Gd3CoPd2Ga3 (P-6)

The starting structure is that of Hf3PtPd2Ga3 (P-6), with Hf replaced by Gd, and Pt replaced by Co.

VASP relaxed the atoms and the lattice in PBE+U, with PBE PAW potentials (Co, Ga_d, Pd, Gd), a 520 eV cutoff, Gaussian smearing of 0.1 eV, U = 6 eV on Gd f and 4×4×4 k-points along the computed cell's own vectors. The spins are collinear and spin–orbit coupling is left out, so no moment has an orbital part. An atom's moment is the part within a sphere round it, so the atoms' moments needn't add up to the cell's.

Computing times, on virtual CPUs of a shared Intel Xeon server
Method | k-points | Work | Runs | Total CPU time
PBE+U (VASP) | 4×4×4 | 1 cell of 18 atoms, relaxed | 6 | 21 h
A total includes any relaxation, mostly from another method's geometry, and further runs for band edges, spin states, other properties or references, whose cells and meshes can differ.

The PBE+U formation energy is against the pure elements, each relaxed by the same method, and has no fitted corrections. In a test on known compounds, such values lay typically 0.05 eV per atom from measured enthalpies, and over 0.18 in one case of ten. It doesn't show whether the crystal is stable against other compounds.

The crystal is hexagonal, P-6 (No. 174), with a = 7.308 Å, c = 3.838 Å. These and the sites are of the conventional cell, and the computed one has 18 atoms.

Element | Site | Position | Spin moment in PBE+U (μB)
Co | 1b | 0, 0, 1/2 | −0.41
Ga | 3k | 0.0817, 0.4057, 1/2 | 0.01
Pd | 1c | 1/3, 2/3, 0 | 0.01
Pd | 1f | 2/3, 1/3, 1/2 | 0.01
Gd | 3j | 0.3199, 0.2464, 0 | 6.96

Property | Method and value
Net spin moment of the 18-atom cell | PBE+U gives 43.72 μB
Formation energy | PBE+U gives −0.687 eV/atom
Volume | PBE+U gives 19.72 Å³ per atom

In PBE+U the state given has antiparallel spins that don't cancel, and no gap or one of under 0.1 eV. Its spins started with sizes of 2.5 μB on Co and 7 μB on Gd. The crystal was first relaxed from a start with the spin of Gd opposed to those of the 3d metals, and two other patterns of signs were then tried at that geometry. Both ended with much the same moments as the first. An order that wasn't tried may lie lower. The relaxation kept the symmetry of the atoms and their starting spins. Any distortions of under 0.02 Å were then averaged out.